Relaxed structures: In4P3As

One point defect at a time was put into In4P3As: P vacancy (site 1 of 2); As vacancy. The perfect cell has 32 atoms. Its lattice was held, and the atoms relaxed.

A neutral P vacancy (site 1 of 2) in In4P3As (Amm2), 32-atom cell, relaxed in PBEsol (Quantum ESPRESSO):
31
Lattice="-8.3859 0 0 4.193 -8.3842 0 0 0 11.8445" pbc="T T T"
In 0 -4.193 0.061
P -4.193 -6.215 1.399
P 0 -6.307 1.534
P -4.193 -2.057 1.521
P 0 -2.074 1.481
In -2.16 -6.322 2.95
In 2.16 -6.322 2.95
In -6.311 -2.069 2.967
In -2.075 -2.069 2.967
P -6.246 -4.198 4.423
P -2.14 -4.198 4.423
As -6.474 -0.027 4.598
As -1.912 -0.027 4.598
In 0 -4.614 5.673
In -4.193 -0.076 5.869
In -4.193 -4.272 5.979
In 0 -0.457 6.554
P -4.193 -6.382 7.435
P 0 -6.373 7.449
P -4.193 -2.123 7.384
In -6.438 -1.861 8.615
In -1.947 -1.861 8.615
In -2.122 -6.236 8.909
In 2.122 -6.236 8.909
As -6.351 -4 10.259
As -2.035 -4 10.259
P -2.093 -8.338 10.36
P 2.093 -8.338 10.36
In -4.193 -8.36 11.826
In 0 -8.378 11.843
In -4.193 -4.063 11.784

A neutral As vacancy in In4P3As (Amm2), 32-atom cell, relaxed in PBEsol (Quantum ESPRESSO):
{"group": "Cmm2", "cell": {"a": 8.386, "b": 16.768, "c": 11.844}, "sites": [["As", "2a", 0, 0, 0.3795], ["As", "4e", 0, 0.2454, 0.8743], ["In", "4c", 0.25, 0.25, 0.0085], ["In", "4c", 0.25, 0.25, 0.5029], ["In", "4d", 0.215, 0.5, 0.4817], ["In", "4d", 0.2498, 0.5, 0.0008], ["In", "4e", 0, 0.1183, 0.7394], ["In", "4e", 0, 0.1268, 0.2492], ["In", "4e", 0, 0.3758, 0.7495], ["In", "4e", 0, 0.3824, 0.2634], ["P", "2a", 0, 0, 0.8754], ["P", "2b", 0, 0.5, 0.876], ["P", "4e", 0, 0.2521, 0.3777], ["P", "8f", 0.244, 0.3787, 0.6192], ["P", "8f", 0.2453, 0.377, 0.1308]]}
